Relaxed structures: CaInCl3

In CaInCl3, one In atom in 6 was replaced by Zn, Hg or Pb. All runs used one cell of 30 atoms, in which the atoms and the lattice relaxed.

CaInCl3 (Cmcm), relaxed in r2SCAN+rVV10 (our DFT code):
{"group": "Cmcm", "cell": {"a": 4.033, "b": 13.26, "c": 10.326}, "sites": [["Ca", "4a", 0, 0, 0], ["Cl", "4c", 0, 0.0631, 0.75], ["Cl", "8f", 0, 0.3649, 0.5408], ["In", "4c", 0, 0.2627, 0.25]]}

CaInCl3 (Cmcm), relaxed in rVV10 (our DFT code):
{"group": "Cmcm", "cell": {"a": 4.064, "b": 13.341, "c": 10.344}, "sites": [["Ca", "4a", 0, 0, 0], ["Cl", "4c", 0, 0.0634, 0.75], ["Cl", "8f", 0, 0.3654, 0.5449], ["In", "4c", 0, 0.2591, 0.25]]}

CaInCl3 (Cmcm), relaxed in optPBE-vdW (VASP):
{"group": "Cmcm", "cell": {"a": 4.093, "b": 13.61, "c": 10.424}, "sites": [["Ca", "4a", 0, 0, 0], ["Cl", "4c", 0, 0.0629, 0.75], ["Cl", "8f", 0, 0.3678, 0.545], ["In", "4c", 0, 0.2618, 0.25]]}

Zn substituting for In in CaInCl3 (Cmcm), 1 in 6, spin-polarized, relaxed in r2SCAN+rVV10 (our DFT code) (doubtful: the result may have an error that comes from the set-up or the analysis):
30
Lattice="6.0413 -6.6167 -0.003 -6.0413 -6.6167 -0.003 0 -0.0039 -10.3211" pbc="T T T"
Ca 2.013 -6.56 -10.285
Cl -4.028 -4.888 -9.887
Cl -0.072 -4.845 -9.932
Cl 4.098 -4.845 -9.932
In -0.025 -9.855 -7.798
Cl 2.013 -7.504 -7.762
In -1.99 -3.238 -7.795
Cl -2.145 -7.549 -7.746
Cl 0.129 -0.933 -7.743
Zn 2.013 -2.567 -7.284
Cl -4.028 -4.866 -5.606
Cl -0.029 -4.811 -5.638
Cl 4.055 -4.811 -5.638
Ca -1.978 -6.611 -5.167
Ca 2.013 -6.557 -5.23
Ca 6.004 -6.611 -5.167
Cl -4.028 -8.461 -4.873
Cl 0.028 -8.384 -4.753
Cl 3.998 -8.384 -4.753
In 2.013 -10.023 -2.651
Cl 0.033 -12.427 -2.605
Cl -2.048 -5.81 -2.602
Cl 2.013 -5.784 -2.59
In -1.981 -10.144 -2.487
In -0.034 -3.528 -2.484
Cl -4.028 -8.452 -0.53
Cl 0.03 -8.405 -0.435
Cl 3.996 -8.405 -0.435
Ca -2.034 -6.678 -0.041
Ca 0.018 -0.061 -0.038

Zn substituting for In in CaInCl3 (Cmcm), 1 in 6, spin-polarized, relaxed in rVV10 (our DFT code):
30
Lattice="6.0899 -6.6422 -0.0147 -6.0899 -6.6422 -0.0147 0 -0.0221 -10.3316" pbc="T T T"
Ca 2.029 -6.592 -10.305
Cl -4.061 -4.925 -9.893
Cl -0.068 -4.887 -9.892
Cl 4.126 -4.887 -9.892
In -0.024 -9.929 -7.835
Cl -2.15 -7.616 -7.769
Cl 2.029 -7.547 -7.775
In -2.007 -3.287 -7.82
Cl 0.119 -0.974 -7.755
Zn 2.029 -2.733 -7.26
Cl -4.061 -4.886 -5.673
Cl 0.001 -4.837 -5.703
Cl 4.058 -4.837 -5.703
Ca -1.996 -6.628 -5.202
Ca 2.029 -6.621 -5.231
Ca 6.055 -6.628 -5.202
Cl -4.061 -8.475 -4.798
Cl 0.006 -8.424 -4.733
Cl 4.052 -8.424 -4.733
Cl 0.026 -12.474 -2.638
In 2.029 -10.042 -2.623
Cl -2.058 -5.832 -2.623
Cl 2.029 -5.805 -2.608
In -2.003 -10.126 -2.55
In -0.028 -3.484 -2.535
Cl -4.061 -8.48 -0.568
Cl 0.034 -8.43 -0.486
Cl 4.024 -8.43 -0.486
Ca -2.045 -6.701 -0.05
Ca 0.013 -0.059 -0.035

Zn substituting for In in CaInCl3 (Cmcm), 1 in 6, spin-polarized, relaxed in optPBE-vdW (VASP) (doubtful: the result may have an error that comes from the set-up or the analysis):
30
Lattice="6.1232 -6.7939 -0.0058 -6.1232 -6.7939 -0.0058 0 -0.0084 -10.427" pbc="T T T"
Ca 2.04 -6.755 -10.39
Cl -4.083 -5.053 -9.969
Cl -0.06 -5.028 -9.981
Cl 4.141 -5.028 -9.981
In -0.044 -10.127 -7.885
In -1.998 -3.333 -7.879
Cl -2.15 -7.73 -7.832
Cl 2.04 -7.714 -7.839
Cl 0.107 -0.936 -7.826
Zn 2.04 -2.644 -7.381
Cl -4.083 -5.029 -5.717
Cl -0.013 -4.988 -5.73
Cl 4.094 -4.988 -5.73
Ca 2.04 -6.765 -5.278
Ca -2.007 -6.779 -5.225
Ca 6.088 -6.779 -5.225
Cl -4.083 -8.638 -4.862
Cl 0.007 -8.581 -4.763
Cl 4.073 -8.581 -4.763
Cl 0.033 -12.757 -2.641
In 2.04 -10.286 -2.645
Cl -2.075 -5.963 -2.635
Cl 2.04 -5.962 -2.62
In -2.02 -10.411 -2.548
In -0.022 -3.617 -2.542
Cl -4.083 -8.632 -0.561
Cl 0.022 -8.6 -0.481
Cl 4.058 -8.6 -0.481
Ca -2.057 -6.847 -0.051
Ca 0.014 -0.053 -0.045

Hg substituting for In in CaInCl3 (Cmcm), 1 in 6, spin-polarized, relaxed in r2SCAN+rVV10 (our DFT code):
{"group": "Amm2", "cell": {"a": 10.282, "b": 12.098, "c": 13.152}, "sites": [["Ca", "4c", 0.2512, 0, 0.3283], ["Ca", "8f", 0.2512, 0.1669, 0.8351], ["Cl", "2a", 0, 0, 0.2628], ["Cl", "2b", 0.5, 0, 0.3928], ["Cl", "4c", 0.205, 0, 0.9712], ["Cl", "4c", 0.2901, 0, 0.7002], ["Cl", "4d", 0, 0.1686, 0.7724], ["Cl", "4e", 0.5, 0.1617, 0.9062], ["Cl", "8f", 0.2085, 0.1638, 0.4668], ["Cl", "8f", 0.2982, 0.1682, 0.1956], ["Hg", "2b", 0.5, 0, 0.0743], ["In", "2a", 0, 0, 0.5971], ["In", "4d", 0, 0.169, 0.0913], ["In", "4e", 0.5, 0.1644, 0.5719]]}

Hg substituting for In in CaInCl3 (Cmcm), 1 in 6, spin-polarized, relaxed in rVV10 (our DFT code):
{"group": "Amm2", "cell": {"a": 10.32, "b": 12.187, "c": 13.242}, "sites": [["Ca", "4c", 0.2515, 0, 0.3295], ["Ca", "8f", 0.2508, 0.1665, 0.8346], ["Cl", "2a", 0, 0, 0.2657], ["Cl", "2b", 0.5, 0, 0.3951], ["Cl", "4c", 0.2021, 0, 0.9702], ["Cl", "4c", 0.2943, 0, 0.6998], ["Cl", "4d", 0, 0.1678, 0.7715], ["Cl", "4e", 0.5, 0.162, 0.9034], ["Cl", "8f", 0.2051, 0.1648, 0.4667], ["Cl", "8f", 0.2991, 0.1678, 0.1963], ["Hg", "2b", 0.5, 0, 0.0775], ["In", "2a", 0, 0, 0.5927], ["In", "4d", 0, 0.1682, 0.0899], ["In", "4e", 0.5, 0.1662, 0.5748]]}

Hg substituting for In in CaInCl3 (Cmcm), 1 in 6, spin-polarized, relaxed in optPBE-vdW (VASP):
{"group": "Amm2", "cell": {"a": 10.406, "b": 12.272, "c": 13.516}, "sites": [["Ca", "4c", 0.2519, 0, 0.3304], ["Ca", "8f", 0.2501, 0.1666, 0.8344], ["Cl", "2a", 0, 0, 0.2675], ["Cl", "2b", 0.5, 0, 0.3958], ["Cl", "4c", 0.2027, 0, 0.9677], ["Cl", "4c", 0.2951, 0, 0.7022], ["Cl", "4d", 0, 0.1672, 0.7713], ["Cl", "4e", 0.5, 0.1633, 0.9014], ["Cl", "8f", 0.2046, 0.1652, 0.4647], ["Cl", "8f", 0.2986, 0.1676, 0.1993], ["Hg", "2b", 0.5, 0, 0.0698], ["In", "2a", 0, 0, 0.5941], ["In", "4d", 0, 0.1674, 0.0935], ["In", "4e", 0.5, 0.167, 0.5731]]}

Pb substituting for In in CaInCl3 (Cmcm), 1 in 6, spin-polarized, relaxed in r2SCAN+rVV10 (our DFT code) (doubtful: the result may have an error that comes from the set-up or the analysis):
30
Lattice="5.9147 -6.6208 -0.0005 -6.0822 -6.767 0.0004 0.0007 -0.0001 -10.3603" pbc="T T T"
Ca -0.019 -0.105 -10.325
Cl -0.028 -4.827 -10.077
Cl -4.229 -4.921 -10.036
Cl 3.843 -4.939 -9.875
In -0.289 -9.663 -7.77
Cl 1.93 -7.468 -7.771
Cl -1.958 -6.947 -7.771
In -1.985 -3.299 -7.77
Pb 2.487 -3.197 -7.771
Cl 0.061 -1.003 -7.771
Cl 3.843 -4.94 -5.668
Cl -4.229 -4.92 -5.506
Cl -0.03 -4.828 -5.464
Ca 1.854 -6.761 -5.173
Ca -2.11 -6.569 -5.156
Ca -0.019 -0.106 -5.217
Cl -3.967 -8.584 -4.957
Cl -0.215 -8.479 -4.78
Cl 3.886 -8.517 -4.738
Cl -0.208 -12.711 -2.591
In -2.181 -10.339 -2.588
In 1.7 -10.222 -2.592
Cl 1.971 -5.922 -2.591
Cl -2.087 -5.723 -2.591
In 0.005 -3.535 -2.591
Cl -0.215 -8.478 -0.404
Cl 3.886 -8.517 -0.444
Cl -3.966 -8.585 -0.222
Ca 1.854 -6.761 -0.009
Ca -2.11 -6.568 -0.025

Pb substituting for In in CaInCl3 (Cmcm), 1 in 6, spin-polarized, relaxed in rVV10 (our DFT code) (doubtful: the result may have an error that comes from the set-up or the analysis):
30
Lattice="5.9658 -6.6477 0 -6.1159 -6.7777 -0.0006 -0.0005 -0.0004 -10.3953" pbc="T T T"
Ca -0.023 -0.066 -10.366
Cl -0.033 -4.856 -10.091
Cl -4.224 -4.919 -10.014
Cl 3.869 -4.95 -9.872
In -0.267 -9.773 -7.797
Cl 1.94 -7.55 -7.797
Cl -1.968 -6.976 -7.797
In -1.96 -3.392 -7.797
Pb 2.395 -3.187 -7.796
Cl 0.116 -0.969 -7.797
Cl 3.869 -4.949 -5.723
Cl -4.223 -4.918 -5.58
Cl -0.032 -4.857 -5.508
Ca 1.878 -6.784 -5.198
Ca -2.12 -6.614 -5.169
Ca -0.023 -0.065 -5.229
Cl -4.024 -8.607 -4.916
Cl -0.199 -8.52 -4.743
Cl 3.94 -8.527 -4.729
Cl -0.17 -12.702 -2.6
In -2.18 -10.299 -2.599
In 1.787 -10.178 -2.599
Cl 1.992 -5.952 -2.6
Cl -2.118 -5.792 -2.6
In 0 -3.508 -2.596
Cl -0.2 -8.52 -0.455
Cl 3.941 -8.528 -0.47
Cl -4.024 -8.607 -0.285
Ca 1.879 -6.784 -0.001
Ca -2.12 -6.615 -0.031

Pb substituting for In in CaInCl3 (Cmcm), 1 in 6, spin-polarized, relaxed in optPBE-vdW (VASP) (doubtful: the result may have an error that comes from the set-up or the analysis):
30
Lattice="5.9916 -6.7673 0.0003 -6.184 -6.937 -0.0009 -0.001 -0.0004 -10.4744" pbc="T T T"
Ca -0.021 -0.071 -10.441
Cl -0.079 -4.991 -10.157
Cl -4.278 -5.076 -10.105
Cl 3.876 -5.053 -9.947
In -0.255 -9.951 -7.853
Cl 1.925 -7.645 -7.857
Cl -2.047 -7.18 -7.857
In -1.967 -3.393 -7.857
Pb 2.486 -3.242 -7.86
Cl 0.093 -0.963 -7.856
Cl 3.877 -5.052 -5.766
Cl -4.277 -5.076 -5.608
Cl -0.078 -4.99 -5.558
Ca -0.021 -0.071 -5.272
Ca 1.87 -6.895 -5.236
Ca -2.157 -6.774 -5.216
Cl -4.075 -8.778 -4.963
Cl -0.198 -8.658 -4.779
Cl 3.943 -8.645 -4.774
Cl -0.218 -12.982 -2.62
In -2.228 -10.546 -2.622
In 1.766 -10.447 -2.62
Cl -2.156 -5.966 -2.619
Cl 1.985 -6.043 -2.619
In -0.052 -3.633 -2.618
Cl -0.199 -8.658 -0.459
Cl 3.944 -8.645 -0.465
Cl -4.075 -8.778 -0.277
Ca 1.87 -6.897 -0.004
Ca -2.156 -6.774 -0.023
